Relaxed structures: CuGaO2

In CuGaO2, one Cu atom in 8 was replaced by Mn or Ni. All runs used one cell of 32 atoms, in which the atoms and the lattice relaxed.

Mn substituting for Cu in CuGaO2 (P63/mmc), 1 in 8, spin-polarized, relaxed in PBE (Quantum ESPRESSO):
{"group": "P-6m2", "cell": {"a": 6.03, "c": 11.623}, "sites": [["Cu", "1c", "1/3", "2/3", 0], ["Cu", "3j", 0.3338, 0.1669, 0], ["Cu", "3k", 0.0024, 0.5012, 0.5], ["Ga", "2i", "2/3", "1/3", 0.2501], ["Ga", "6n", 0.1673, 0.3346, 0.2481], ["Mn", "1b", 0, 0, 0.5], ["O", "2g", 0, 0, 0.3362], ["O", "2h", "1/3", "2/3", 0.1607], ["O", "6n", 0.0008, 0.5004, 0.3372], ["O", "6n", 0.3335, 0.1667, 0.1613]]}

Ni substituting for Cu in CuGaO2 (P63/mmc), 1 in 8, spin-polarized, relaxed in PBE (Quantum ESPRESSO):
{"group": "P-6m2", "cell": {"a": 6.02, "c": 11.564}, "sites": [["Cu", "1c", "1/3", "2/3", 0], ["Cu", "3j", 0.3338, 0.1669, 0], ["Cu", "3k", 0.5005, 0.001, 0.5], ["Ga", "2i", "2/3", "1/3", 0.2495], ["Ga", "6n", 0.1664, 0.3328, 0.2502], ["Ni", "1b", 0, 0, 0.5], ["O", "2g", 0, 0, 0.3377], ["O", "2h", "1/3", "2/3", 0.162], ["O", "6n", 0.3337, 0.1669, 0.1616], ["O", "6n", 0.5001, 0.0003, 0.3384]]}
